Ba3HfTi2O9 (Cmmm)

The starting structure is that of BaTiO3 (Pm-3m), with 1/3 of the Ti replaced by Hf in one ordered arrangement.

Method
The geometry is from PBE (VASP, 520 eV cutoff) under symmetry constraints. Values from the machine-learned potential MACE-MPA-0 follow a separate relaxation.

Computing times, on virtual CPUs of a shared server
Method | k-points | One run
PBE (VASP) | 4×4×6 | 2.6 min on 4 CPUs
MACE-MPA-0 | n/a | under 1 s on 1 CPU
One run is the wall time to compute the 15-atom cell from scratch, at fixed geometry with those k-points, plus any analysis of its bands, orbitals and charges, which differs between methods.

A machine-learned potential finds that this structure, once disturbed, distorts and gains at least 10 meV per atom.

Structure
The crystal is orthorhombic (Cmmm). Its primitive cell in fractional coordinates:
a, b, c = 9.127, 9.127, 4.108 Å; α, β, γ = 90°, 90°, 143.12°
O 0.3438 0.1716 0
O 0.6681 0.3319 0.5
O 0.5 0 0
O 0.6562 0.8284 0
O 0 0 0.5
O 0.8284 0.6562 0
O 0 0.5 0
O 0.3319 0.6681 0.5
O 0.1716 0.3438 0
Ti 0.6673 0.3327 0
Ti 0.3327 0.6673 0
Ba 0.1705 0.8295 0.5
Ba 0.5 0.5 0.5
Ba 0.8295 0.1705 0.5
Hf 0 0 0

Hf has 6 O at 2.05 to 2.11 Å; Ti has 6 O at 1.98 to 2.05 Å.

Stability
At 0 K, MACE-MPA-0 finds it unstable, with imaginary vibration at the zone centre (down to 284i cm⁻¹).

Properties
Band gap (eV): PBE gives 2.01
Formation energy (eV/atom): PBE gives −3.176, MACE-MPA-0 gives −3.315
Volume per atom (Å³): PBE gives 13.69, MACE-MPA-0 gives 13.70
Harmonic-mean electron mass (m_e): PBE gives 0.682
Harmonic-mean hole mass (m_e): PBE gives 1.22

In PBE the gap is indirect; the valence edge is mainly O p; the conduction edge is mainly Ti d.